Relaxed structures: Ni4Al

In Ni4Al, a fraction x of the Ni atoms was replaced by Pt. Every composition used one cell of 10 atoms with 8 of these sites, and the atoms and the lattice relaxed.

Ni4Al (I4/m), relaxed in LDA (VASP):
{"group": "I4/m", "cell": {"a": 5.469, "c": 3.508}, "sites": [["Al", "2a", 0, 0, 0], ["Ni", "8h", 0.0973, 0.3031, 0.5]]}

Ni4Al (I4/m), relaxed in SG4 (VASP):
{"group": "I4/m", "cell": {"a": 5.53, "c": 3.544}, "sites": [["Al", "2a", 0, 0, 0], ["Ni", "8h", 0.0976, 0.303, 0.5]]}

Ni4Al (I4/m), relaxed in HSE06 (our DFT code):
{"group": "I4/m", "cell": {"a": 5.517, "c": 3.57}, "sites": [["Al", "2a", 0, 0, 0], ["Ni", "8h", 0.0977, 0.3015, 0.5]]}

Ni5Pt3Al2 (Pm), relaxed in PBEsol (our DFT code):
{"group": "Pm", "cell": {"a": 5.703, "b": 3.716, "c": 5.846, "beta": 91.34}, "sites": [["Al", "1a", 0.001, 0, 0.0041], ["Al", "1b", 0.4945, 0.5, 0.4998], ["Ni", "1a", 0.2026, 0, 0.4074], ["Ni", "1a", 0.3918, 0, 0.7982], ["Ni", "1a", 0.598, 0, 0.195], ["Ni", "1b", 0.1111, 0.5, 0.6842], ["Ni", "1b", 0.9026, 0.5, 0.3114], ["Pt", "1a", 0.8008, 0, 0.5874], ["Pt", "1b", 0.2895, 0.5, 0.102], ["Pt", "1b", 0.708, 0.5, 0.9104]]}

Ni5Pt3Al2 (Pm), relaxed in r2SCAN+rVV10 (our DFT code):
{"group": "Pm", "cell": {"a": 5.692, "b": 3.715, "c": 5.858, "beta": 91.6}, "sites": [["Al", "1a", 0.0009, 0, 0.0037], ["Al", "1b", 0.4945, 0.5, 0.5001], ["Ni", "1a", 0.2035, 0, 0.4077], ["Ni", "1a", 0.3907, 0, 0.7982], ["Ni", "1a", 0.5982, 0, 0.1944], ["Ni", "1b", 0.112, 0.5, 0.6835], ["Ni", "1b", 0.9027, 0.5, 0.3122], ["Pt", "1a", 0.8002, 0, 0.5869], ["Pt", "1b", 0.2886, 0.5, 0.1027], ["Pt", "1b", 0.7087, 0.5, 0.9107]]}

Ni2Pt2Al (C2/m), relaxed in r2SCAN (our DFT code):
{"group": "C2/m", "cell": {"a": 8.111, "b": 3.795, "c": 5.719, "beta": 132.37}, "sites": [["Al", "2a", 0, 0, 0], ["Ni", "4i", 0.1872, 0, 0.5813], ["Pt", "4i", 0.0894, 0.5, 0.802]]}

Ni2Pt2Al (C2/m), relaxed in LDA (VASP):
{"group": "C2/m", "cell": {"a": 8.066, "b": 3.758, "c": 5.684, "beta": 132.9}, "sites": [["Al", "2a", 0, 0, 0], ["Ni", "4i", 0.1882, 0, 0.5828], ["Pt", "4i", 0.0894, 0.5, 0.8007]]}

Ni2Pt2Al (C2/m), relaxed in SG4 (VASP):
{"group": "C2/m", "cell": {"a": 8.122, "b": 3.776, "c": 5.724, "beta": 132.92}, "sites": [["Al", "2a", 0, 0, 0], ["Ni", "4i", 0.1889, 0, 0.5841], ["Pt", "4i", 0.0903, 0.5, 0.8008]]}

Ni2Pt2Al (C2/m), relaxed in r2SCAN+rVV10 (our DFT code):
{"group": "C2/m", "cell": {"a": 8.087, "b": 3.783, "c": 5.703, "beta": 132.44}, "sites": [["Al", "2a", 0, 0, 0], ["Ni", "4i", 0.1874, 0, 0.5814], ["Pt", "4i", 0.0896, 0.5, 0.8019]]}

Ni2Pt2Al (C2/m), relaxed in HSE06 (our DFT code):
{"group": "C2/m", "cell": {"a": 8.008, "b": 3.851, "c": 5.656, "beta": 131.83}, "sites": [["Al", "2a", 0, 0, 0], ["Ni", "4i", 0.1815, 0, 0.5793], ["Pt", "4i", 0.0872, 0.5, 0.8042]]}

NiPt3Al (Cm), relaxed in r2SCAN (our DFT code):
{"group": "Cm", "cell": {"a": 8.341, "b": 3.887, "c": 5.81, "beta": 131.82}, "sites": [["Al", "2a", 0.4967, 0.5, 0.9943], ["Ni", "2a", 0.3161, 0.5, 0.4204], ["Pt", "2a", 0.0997, 0.5, 0.8192], ["Pt", "2a", 0.1894, 0, 0.5688], ["Pt", "2a", 0.3981, 0, 0.1974]]}

NiPt3Al (Cm), relaxed in PBEsol (our DFT code):
{"group": "Cm", "cell": {"a": 8.346, "b": 3.869, "c": 5.82, "beta": 132.43}, "sites": [["Al", "2a", 0.4979, 0.5, 0.9951], ["Ni", "2a", 0.314, 0.5, 0.4178], ["Pt", "2a", 0.099, 0.5, 0.8154], ["Pt", "2a", 0.1905, 0, 0.5735], ["Pt", "2a", 0.3986, 0, 0.1982]]}

NiPt3Al (Cm), relaxed in r2SCAN+rVV10 (our DFT code):
{"group": "Cm", "cell": {"a": 8.315, "b": 3.875, "c": 5.794, "beta": 131.88}, "sites": [["Al", "2a", 0.4969, 0.5, 0.9943], ["Ni", "2a", 0.3155, 0.5, 0.4199], ["Pt", "2a", 0.0998, 0.5, 0.8186], ["Pt", "2a", 0.1896, 0, 0.5695], ["Pt", "2a", 0.3982, 0, 0.1977]]}

Pt4Al (I4/m), relaxed in LDA (VASP):
{"group": "I4/m", "cell": {"a": 6.094, "c": 3.934}, "sites": [["Al", "2a", 0, 0, 0], ["Pt", "8h", 0.1034, 0.3002, 0.5]]}

Pt4Al (I4/m), relaxed in SG4 (VASP):
{"group": "I4/m", "cell": {"a": 6.117, "c": 3.942}, "sites": [["Al", "2a", 0, 0, 0], ["Pt", "8h", 0.1032, 0.3001, 0.5]]}

Pt4Al (I4/m), relaxed in r2SCAN+rVV10 (our DFT code):
{"group": "I4/m", "cell": {"a": 6.124, "c": 3.959}, "sites": [["Al", "2a", 0, 0, 0], ["Pt", "8h", 0.1047, 0.3004, 0.5]]}

Pt4Al (I4/m), relaxed in HSE06 (our DFT code):
{"group": "I4/m", "cell": {"a": 6.117, "c": 3.986}, "sites": [["Al", "2a", 0, 0, 0], ["Pt", "8h", 0.1054, 0.3009, 0.5]]}
